Relaxed structures: K5AuCl4

In K5AuCl4, one K atom in 25 (next to 6 Cl) was replaced by Sr or Ba. All runs used one cell of 50 atoms, in which the atoms and the lattice relaxed.

K5AuCl4 (C2/m), relaxed in r2SCAN:
{"group": "C2/m", "cell": {"a": 14.983, "b": 4.481, "c": 11.073, "beta": 119.69}, "sites": [["Au", "2c", 0, 0, 0.5], ["Cl", "4i", 0.0979, 0.5, 0.9002], ["Cl", "4i", 0.2021, 0, 0.296], ["K", "2a", 0, 0, 0], ["K", "4i", 0.1067, 0.5, 0.3937], ["K", "4i", 0.2027, 0, 0.8086]]}

K5AuCl4 (C2/m), relaxed in HISS:
{"group": "C2/m", "cell": {"a": 15.084, "b": 4.505, "c": 11.155, "beta": 119.68}, "sites": [["Au", "2c", 0, 0, 0.5], ["Cl", "4i", 0.0979, 0.5, 0.9012], ["Cl", "4i", 0.202, 0, 0.2951], ["K", "2a", 0, 0, 0], ["K", "4i", 0.1079, 0.5, 0.3915], ["K", "4i", 0.2036, 0, 0.8104]]}

Sr substituting for K (next to 6 Cl) in K5AuCl4 (C2/m), 1 in 25, spin-polarized, relaxed in r2SCAN:
{"group": "C2/m", "cell": {"a": 15.039, "b": 22.34, "c": 11.128, "beta": 119.77}, "sites": [["Au", "2c", 0, 0, 0.5], ["Au", "4h", 0, 0.2, 0.5], ["Au", "4h", 0, 0.4011, 0.5], ["Cl", "4i", 0.101, 0.5, 0.9049], ["Cl", "4i", 0.1854, 0, 0.2717], ["Cl", "8j", 0.0916, 0.0929, 0.9098], ["Cl", "8j", 0.1007, 0.2996, 0.9045], ["Cl", "8j", 0.2001, 0.1996, 0.2932], ["Cl", "8j", 0.2004, 0.4, 0.294], ["K", "4g", 0, 0.2021, 0], ["K", "4g", 0, 0.3999, 0], ["K", "4i", 0.1032, 0.5, 0.3896], ["K", "4i", 0.2024, 0, 0.8036], ["K", "8j", 0.1058, 0.2999, 0.3945], ["K", "8j", 0.1084, 0.101, 0.3995], ["K", "8j", 0.1985, 0.3989, 0.8046], ["K", "8j", 0.2009, 0.2001, 0.805], ["Sr", "2a", 0, 0, 0]]}

Sr substituting for K (next to 6 Cl) in K5AuCl4 (C2/m), 1 in 25, spin-polarized, relaxed in PBEsol:
{"group": "C2/m", "cell": {"a": 14.937, "b": 22.137, "c": 11.057, "beta": 119.8}, "sites": [["Au", "2c", 0, 0, 0.5], ["Au", "4h", 0, 0.1995, 0.5], ["Au", "4h", 0, 0.4018, 0.5], ["Cl", "4i", 0.1013, 0.5, 0.9056], ["Cl", "4i", 0.1847, 0, 0.2705], ["Cl", "8j", 0.0913, 0.0927, 0.91], ["Cl", "8j", 0.1007, 0.2996, 0.9044], ["Cl", "8j", 0.2001, 0.1996, 0.2935], ["Cl", "8j", 0.2007, 0.3999, 0.2943], ["K", "4g", 0, 0.202, 0], ["K", "4g", 0, 0.3998, 0], ["K", "4i", 0.1023, 0.5, 0.3869], ["K", "4i", 0.2023, 0, 0.8036], ["K", "8j", 0.1056, 0.3, 0.3945], ["K", "8j", 0.1085, 0.1008, 0.3989], ["K", "8j", 0.1988, 0.399, 0.8049], ["K", "8j", 0.2013, 0.2004, 0.8048], ["Sr", "2a", 0, 0, 0]]}

Sr substituting for K (next to 6 Cl) in K5AuCl4 (C2/m), 1 in 25, spin-polarized, relaxed in HISS:
{"group": "C2/m", "cell": {"a": 15.137, "b": 22.461, "c": 11.227, "beta": 119.63}, "sites": [["Au", "2c", 0, 0, 0.5], ["Au", "4h", 0, 0.1999, 0.5], ["Au", "4h", 0, 0.4021, 0.5], ["Cl", "4i", 0.1018, 0.5, 0.9084], ["Cl", "4i", 0.1823, 0, 0.2673], ["Cl", "8j", 0.091, 0.0922, 0.911], ["Cl", "8j", 0.1014, 0.2994, 0.906], ["Cl", "8j", 0.199, 0.1994, 0.2921], ["Cl", "8j", 0.2007, 0.4001, 0.2929], ["K", "4g", 0, 0.2018, 0], ["K", "4g", 0, 0.3995, 0], ["K", "4i", 0.1006, 0.5, 0.381], ["K", "4i", 0.2029, 0, 0.8054], ["K", "8j", 0.1064, 0.3002, 0.3923], ["K", "8j", 0.11, 0.1008, 0.3979], ["K", "8j", 0.1997, 0.3991, 0.8064], ["K", "8j", 0.2026, 0.2011, 0.806], ["Sr", "2a", 0, 0, 0]]}

Ba substituting for K (next to 6 Cl) in K5AuCl4 (C2/m), 1 in 25, spin-polarized, relaxed in r2SCAN:
{"group": "C2/m", "cell": {"a": 15.086, "b": 22.421, "c": 11.146, "beta": 119.76}, "sites": [["Au", "2c", 0, 0, 0.5], ["Au", "4h", 0, 0.2011, 0.5], ["Au", "4h", 0, 0.4003, 0.5], ["Ba", "2a", 0, 0, 0], ["Cl", "4i", 0.1013, 0.5, 0.9048], ["Cl", "4i", 0.1946, 0, 0.2853], ["Cl", "8j", 0.0963, 0.0974, 0.9065], ["Cl", "8j", 0.1, 0.2999, 0.9042], ["Cl", "8j", 0.1995, 0.1991, 0.2932], ["Cl", "8j", 0.1996, 0.3998, 0.2936], ["K", "4g", 0, 0.2033, 0], ["K", "4g", 0, 0.4002, 0], ["K", "4i", 0.1028, 0.5, 0.3905], ["K", "4i", 0.204, 0, 0.8025], ["K", "8j", 0.106, 0.3, 0.3942], ["K", "8j", 0.1087, 0.1016, 0.4025], ["K", "8j", 0.1967, 0.3982, 0.8036], ["K", "8j", 0.2016, 0.2008, 0.805]]}

Ba substituting for K (next to 6 Cl) in K5AuCl4 (C2/m), 1 in 25, spin-polarized, relaxed in PBEsol:
{"group": "C2/m", "cell": {"a": 14.98, "b": 22.206, "c": 11.069, "beta": 119.79}, "sites": [["Au", "2c", 0, 0, 0.5], ["Au", "4h", 0, 0.2011, 0.5], ["Au", "4h", 0, 0.4004, 0.5], ["Ba", "2a", 0, 0, 0], ["Cl", "4i", 0.1012, 0.5, 0.9049], ["Cl", "4i", 0.1934, 0, 0.2838], ["Cl", "8j", 0.0958, 0.0968, 0.9067], ["Cl", "8j", 0.1002, 0.2998, 0.9043], ["Cl", "8j", 0.1996, 0.1991, 0.2933], ["Cl", "8j", 0.1998, 0.3999, 0.2938], ["K", "4g", 0, 0.2032, 0], ["K", "4g", 0, 0.4001, 0], ["K", "4i", 0.1025, 0.5, 0.3894], ["K", "4i", 0.2041, 0, 0.8028], ["K", "8j", 0.106, 0.3, 0.3938], ["K", "8j", 0.1089, 0.1016, 0.4022], ["K", "8j", 0.197, 0.3983, 0.8038], ["K", "8j", 0.2018, 0.2009, 0.8049]]}

Ba substituting for K (next to 6 Cl) in K5AuCl4 (C2/m), 1 in 25, spin-polarized, relaxed in HISS:
{"group": "C2/m", "cell": {"a": 15.192, "b": 22.534, "c": 11.235, "beta": 119.68}, "sites": [["Au", "2c", 0, 0, 0.5], ["Au", "4h", 0, 0.2006, 0.5], ["Au", "4h", 0, 0.4003, 0.5], ["Ba", "2a", 0, 0, 0], ["Cl", "4i", 0.1018, 0.5, 0.9058], ["Cl", "4i", 0.1933, 0, 0.2814], ["Cl", "8j", 0.0959, 0.0967, 0.9089], ["Cl", "8j", 0.1006, 0.2998, 0.9054], ["Cl", "8j", 0.1978, 0.3999, 0.292], ["Cl", "8j", 0.1994, 0.1992, 0.2922], ["K", "4g", 0, 0.2033, 0], ["K", "4g", 0, 0.4, 0], ["K", "4i", 0.1019, 0.5, 0.3855], ["K", "4i", 0.2045, 0, 0.8031], ["K", "8j", 0.1066, 0.2996, 0.3918], ["K", "8j", 0.111, 0.1014, 0.4017], ["K", "8j", 0.1984, 0.3979, 0.8066], ["K", "8j", 0.2025, 0.2007, 0.8061]]}
